Relaxed structures: Hf2TiVO8

In Hf2TiVO8, one Hf atom in 4 (site 1 of 2) was replaced by In, Er or Ta. All runs used one cell of 24 atoms, in which the atoms and the lattice relaxed.

In substituting for Hf (site 1 of 2) in Hf2TiVO8 (Pm), 1 in 4, spin-polarized, relaxed in PBE (VASP):
24
Lattice="-6.1105 3.8235 0.1612 6.1105 3.8235 -0.1612 0.2345 3.8235 -9.5175" pbc="T T T"
O 3.267 7.647 -8.896
O -2.779 7.647 -8.747
Ti 3.252 5.73 -8.399
Ti -2.859 5.74 -8.238
O 1.76 5.695 -7.411
O 1.76 9.599 -7.411
O 4.739 5.76 -7.342
O -1.371 5.711 -7.181
Hf 0.251 5.732 -6.132
Hf 0.251 9.562 -6.132
O 0.555 7.647 -5.552
O 0.557 3.824 -5.448
O -0.353 1.95 -4.047
O -0.353 5.697 -4.047
Hf -0.011 3.824 -3.364
In -0.061 7.647 -3.386
O 1.632 3.824 -2.352
O -4.327 3.824 -2.231
O -1.517 3.824 -2.018
O 4.592 3.824 -2.038
V 3.093 3.824 -1.288
V -3.027 3.824 -1.159
O 2.993 5.764 -0.857
O -3.118 5.707 -0.696

Ta substituting for Hf (site 1 of 2) in Hf2TiVO8 (Pm), 1 in 4, spin-polarized, relaxed in PBE (VASP):
24
Lattice="-6.278 3.9362 -0.0007 6.278 3.9362 0.0007 0.0038 3.9362 -9.0428" pbc="T T T"
O -3.124 7.872 -8.308
O 3.136 7.872 -8.308
Ti -3.132 5.905 -7.948
Ti 3.146 5.904 -7.947
O -1.591 5.903 -6.952
O -1.591 9.842 -6.952
O 1.613 5.903 -6.94
O 1.613 9.841 -6.94
Hf 0.007 5.895 -5.866
Hf 0.007 9.85 -5.866
O 0.005 3.936 -5.252
O 0.004 7.872 -5.238
O -0.001 1.931 -3.703
O -0.001 5.941 -3.703
Ta -0.003 7.872 -3.163
Hf -0.003 3.936 -3.132
O -4.765 3.936 -2.117
O -1.611 3.936 -2.077
O 1.599 3.936 -2.065
O 4.752 3.936 -2.126
V -3.142 3.936 -1.149
V 3.135 3.936 -1.148
O -3.142 5.904 -0.808
O 3.136 5.904 -0.807
